Relaxed structures: HfPtGa

In HfPtGa, one Ga atom in 12 was replaced by In or Sn. All runs used one cell of 36 atoms, in which the atoms and the lattice relaxed.

HfPtGa (P-62c), relaxed in r2SCAN:
{"group": "P-62c", "cell": {"a": 7.128, "c": 7.036}, "sites": [["Ga", "6g", 0, 0.2681, 0], ["Hf", "6h", 0.0237, 0.615, 0.75], ["Pt", "2b", 0, 0, 0.25], ["Pt", "4f", "1/3", "2/3", 0.0333]]}

HfPtGa (P-62c), relaxed in PBEsol:
{"group": "P-62c", "cell": {"a": 7.103, "c": 6.972}, "sites": [["Ga", "6g", 0, 0.7314, 0], ["Hf", "6h", 0.0245, 0.4089, 0.25], ["Pt", "2b", 0, 0, 0.25], ["Pt", "4f", "1/3", "2/3", 0.5336]]}

HfPtGa (P-62c), relaxed in HSE06:
{"group": "P-62c", "cell": {"a": 7.145, "c": 7.024}, "sites": [["Ga", "6g", 0, 0.2678, 0], ["Hf", "6h", 0.0237, 0.6139, 0.75], ["Pt", "2b", 0, 0, 0.25], ["Pt", "4f", "1/3", "2/3", 0.0343]]}

In substituting for Ga in HfPtGa (P-62c), 1 in 12, relaxed in r2SCAN:
{"group": "C2", "cell": {"a": 12.379, "b": 7.164, "c": 14.094, "beta": 90.01}, "sites": [["Ga", "2b", 0, 0.2654, 0.5], ["Ga", "4c", 0.0002, 0.2718, 0.7494], ["Ga", "4c", 0.1309, 0.8707, 0], ["Ga", "4c", 0.1329, 0.8666, 0.5001], ["Ga", "4c", 0.137, 0.8639, 0.2535], ["Ga", "4c", 0.1371, 0.8632, 0.7467], ["Hf", "4c", 0.0116, 0.6062, 0.8732], ["Hf", "4c", 0.0123, 0.6024, 0.376], ["Hf", "4c", 0.1921, 0.2163, 0.3758], ["Hf", "4c", 0.1948, 0.2161, 0.8722], ["Hf", "4c", 0.2041, 0.18, 0.6237], ["Hf", "4c", 0.2065, 0.1802, 0.1259], ["In", "2a", 0, 0.2624, 0], ["Pt", "4c", 0, 0, 0.3736], ["Pt", "4c", 0.0001, 0.9918, 0.1335], ["Pt", "4c", 0.1661, 0.4996, 0.2338], ["Pt", "4c", 0.1665, 0.5003, 0.7319], ["Pt", "4c", 0.1667, 0.4998, 0.5166], ["Pt", "4c", 0.1699, 0.5071, 0.017]]}

In substituting for Ga in HfPtGa (P-62c), 1 in 12, relaxed in PBEsol:
{"group": "C2", "cell": {"a": 12.33, "b": 7.138, "c": 13.968, "beta": 90.02}, "sites": [["Ga", "2b", 0, 0.267, 0.5], ["Ga", "4c", 0.0003, 0.2715, 0.749], ["Ga", "4c", 0.1312, 0.8699, 0.0001], ["Ga", "4c", 0.1337, 0.8658, 0.5001], ["Ga", "4c", 0.1369, 0.8639, 0.2537], ["Ga", "4c", 0.137, 0.8632, 0.7465], ["Hf", "4c", 0.012, 0.6064, 0.8731], ["Hf", "4c", 0.0126, 0.6027, 0.376], ["Hf", "4c", 0.1917, 0.2167, 0.3758], ["Hf", "4c", 0.1945, 0.2168, 0.8721], ["Hf", "4c", 0.2042, 0.1793, 0.6237], ["Hf", "4c", 0.2065, 0.1797, 0.126], ["In", "2a", 0, 0.2637, 0], ["Pt", "4c", 0, 0, 0.3745], ["Pt", "4c", 0.0001, 0.9924, 0.1331], ["Pt", "4c", 0.1662, 0.4996, 0.2337], ["Pt", "4c", 0.1665, 0.5002, 0.7318], ["Pt", "4c", 0.1667, 0.4998, 0.5167], ["Pt", "4c", 0.17, 0.5068, 0.0171]]}

In substituting for Ga in HfPtGa (P-62c), 1 in 12, relaxed in HSE06:
{"group": "C2", "cell": {"a": 12.407, "b": 7.179, "c": 14.068, "beta": 90.01}, "sites": [["Ga", "2b", 0, 0.2619, 0.5], ["Ga", "4c", 0.0002, 0.2736, 0.7499], ["Ga", "4c", 0.1299, 0.8714, 0], ["Ga", "4c", 0.1311, 0.8683, 0.5001], ["Ga", "4c", 0.1378, 0.8622, 0.7474], ["Ga", "4c", 0.1378, 0.863, 0.2528], ["Hf", "4c", 0.0114, 0.6056, 0.8734], ["Hf", "4c", 0.0121, 0.6013, 0.3758], ["Hf", "4c", 0.1927, 0.2164, 0.3756], ["Hf", "4c", 0.1952, 0.2165, 0.8725], ["Hf", "4c", 0.2045, 0.1807, 0.6239], ["Hf", "4c", 0.207, 0.1809, 0.1256], ["In", "2a", 0, 0.2609, 0], ["Pt", "4c", 0, 0, 0.3707], ["Pt", "4c", 0.0001, 0.9926, 0.1349], ["Pt", "4c", 0.1663, 0.4996, 0.2332], ["Pt", "4c", 0.1665, 0.5001, 0.7314], ["Pt", "4c", 0.1667, 0.4997, 0.517], ["Pt", "4c", 0.1697, 0.5065, 0.0175]]}

Sn substituting for Ga in HfPtGa (P-62c), 1 in 12, relaxed in r2SCAN:
{"group": "C2", "cell": {"a": 12.339, "b": 7.148, "c": 14.187, "beta": 90.02}, "sites": [["Ga", "2b", 0, 0.2701, 0.5], ["Ga", "4c", 0.0004, 0.2674, 0.7462], ["Ga", "4c", 0.1324, 0.8667, 0.0002], ["Ga", "4c", 0.1343, 0.8663, 0.2546], ["Ga", "4c", 0.1346, 0.8671, 0.7457], ["Ga", "4c", 0.1355, 0.8642, 0.5002], ["Hf", "4c", 0.0119, 0.6087, 0.871], ["Hf", "4c", 0.0129, 0.6019, 0.3767], ["Hf", "4c", 0.1923, 0.2176, 0.3761], ["Hf", "4c", 0.1949, 0.2159, 0.871], ["Hf", "4c", 0.2048, 0.1798, 0.6234], ["Hf", "4c", 0.2079, 0.1781, 0.1275], ["Pt", "4c", 0, 0.9995, 0.3788], ["Pt", "4c", 0.0004, 0.9941, 0.1309], ["Pt", "4c", 0.1661, 0.4994, 0.2333], ["Pt", "4c", 0.1666, 0.5008, 0.732], ["Pt", "4c", 0.1666, 0.4999, 0.5175], ["Pt", "4c", 0.1696, 0.5054, 0.0188], ["Sn", "2a", 0, 0.2641, 0]]}

Sn substituting for Ga in HfPtGa (P-62c), 1 in 12, relaxed in PBEsol:
{"group": "C2", "cell": {"a": 12.295, "b": 7.124, "c": 14.051, "beta": 90.02}, "sites": [["Ga", "2b", 0, 0.2696, 0.5], ["Ga", "4c", 0.0004, 0.2688, 0.7467], ["Ga", "4c", 0.1325, 0.8665, 0.0002], ["Ga", "4c", 0.1349, 0.8654, 0.2542], ["Ga", "4c", 0.1352, 0.8645, 0.5001], ["Ga", "4c", 0.1353, 0.8662, 0.746], ["Hf", "4c", 0.0125, 0.6085, 0.8712], ["Hf", "4c", 0.0134, 0.6022, 0.3766], ["Hf", "4c", 0.1919, 0.2181, 0.376], ["Hf", "4c", 0.1946, 0.217, 0.8712], ["Hf", "4c", 0.2049, 0.1789, 0.6235], ["Hf", "4c", 0.208, 0.1775, 0.1273], ["Pt", "4c", 0, 0.9996, 0.3776], ["Pt", "4c", 0.0003, 0.9942, 0.1309], ["Pt", "4c", 0.1661, 0.4994, 0.2329], ["Pt", "4c", 0.1666, 0.5007, 0.7316], ["Pt", "4c", 0.1667, 0.4999, 0.5177], ["Pt", "4c", 0.1696, 0.5053, 0.019], ["Sn", "2a", 0, 0.2649, 0]]}

Sn substituting for Ga in HfPtGa (P-62c), 1 in 12, relaxed in HSE06:
{"group": "C2", "cell": {"a": 12.364, "b": 7.161, "c": 14.161, "beta": 90.01}, "sites": [["Ga", "2b", 0, 0.2696, 0.5], ["Ga", "4c", 0.0004, 0.2674, 0.7462], ["Ga", "4c", 0.1322, 0.8668, 0.0003], ["Ga", "4c", 0.1341, 0.8666, 0.2544], ["Ga", "4c", 0.1343, 0.8671, 0.7458], ["Ga", "4c", 0.1352, 0.8646, 0.5002], ["Hf", "4c", 0.0116, 0.608, 0.8712], ["Hf", "4c", 0.0126, 0.6013, 0.3767], ["Hf", "4c", 0.1928, 0.2176, 0.376], ["Hf", "4c", 0.1955, 0.2159, 0.8713], ["Hf", "4c", 0.2051, 0.1805, 0.6235], ["Hf", "4c", 0.2082, 0.1788, 0.1274], ["Pt", "4c", 0, 0.9996, 0.3786], ["Pt", "4c", 0.0003, 0.9947, 0.1307], ["Pt", "4c", 0.1661, 0.4994, 0.2329], ["Pt", "4c", 0.1666, 0.5006, 0.7318], ["Pt", "4c", 0.1667, 0.4999, 0.5177], ["Pt", "4c", 0.1693, 0.5046, 0.019], ["Sn", "2a", 0, 0.2636, 0]]}
